Relaxed structures: YTlSe2

In YTlSe2, every Se atom was replaced by S or Te. Each began in the structure of YTlSe2, and the atoms and the lattice relaxed within its symmetry.

YTlTe2 (R-3m), relaxed in r2SCAN:
{"group": "R-3m", "cell": {"a": 4.45, "c": 24.46}, "sites": [["Te", "6c", 0, 0, 0.2378], ["Tl", "3a", 0, 0, 0], ["Y", "3b", 0, 0, 0.5]]}

YTlS2 (R-3m), held on the lattice of YTlSe2, relaxed in r2SCAN:
{"group": "R-3m", "cell": {"a": 4.17, "c": 23.234}, "sites": [["S", "6c", 0, 0, 0.2298], ["Tl", "3a", 0, 0, 0], ["Y", "3b", 0, 0, 0.5]]}

YTlS2 (R-3m), held on the lattice of YTlSe2, relaxed in PBEsol:
{"group": "R-3m", "cell": {"a": 4.106, "c": 22.831}, "sites": [["S", "6c", 0, 0, 0.2308], ["Tl", "3a", 0, 0, 0], ["Y", "3b", 0, 0, 0.5]]}
